Orthorhombic TiTaWAl9 from first principles

TiTaWAl9 was derived from TiTaNbAl9 (Fmm2; itself made from TaAl3 by substitution) by replacing Nb by W.

PBE: plane-wave DFT (VASP), gave the structure
MACE-MPA-0: machine-learned potential, relaxed for itself
r2SCAN: meta-GGA DFT (VASP), at the PBE geometry

Computing times, on virtual CPUs of a shared server
Method | k-points | One run
PBE (VASP) | 8×8×8 | 4.9 min on 2 CPUs
r2SCAN (VASP) | 8×8×8 | 2.6 min on 8 CPUs
MACE-MPA-0 | n/a | under 1 s on 1 CPU
One run is the wall time to compute the 12-atom cell from scratch, at fixed geometry with those k-points, plus any analysis of its bands, orbitals and charges, which differs between methods.

The density of states is a broadened average over interpolated bands, and can be 20% or more from the value at the Fermi level itself.

data_TiTaWAl9
_symmetry_space_group_name_H-M 'Fmm2'
_symmetry_Int_Tables_number 42
_cell_length_a 5.42
_cell_length_b 8.493
_cell_length_c 16.256
_cell_angle_alpha 90
_cell_angle_beta 90
_cell_angle_gamma 90
loop_
_atom_site_label
_atom_site_fract_x
_atom_site_fract_y
_atom_site_fract_z
Al1 0 0 0.4987
Al2 0.25 0.25 0.0838
Al3 0 0 0.1689
Al4 0.25 0.25 0.2502
Al5 0 0 0.8324
Al6 0.25 0.25 0.4161
Ti1 0 0 0.3326
W1 0 0 0.6654
Ta1 0 0 0.0019

Property | PBE | MACE-MPA-0 | r2SCAN
Formation energy (eV/atom) | −0.302 | −0.312 | n/a
Volume per atom (Å³) | 15.59 | 15.02 | n/a
Bulk modulus (GPa) | n/a | 154 | n/a
Density of states within 0.4 eV of E_F (states/eV per atom) | 0.26 | n/a | 0.22

It has no band gap in PBE, and the states at the Fermi level are mainly Ti d, W d and Ta d.

At 0 K, MACE-MPA-0 finds no imaginary vibration in a supercell of 48 atoms.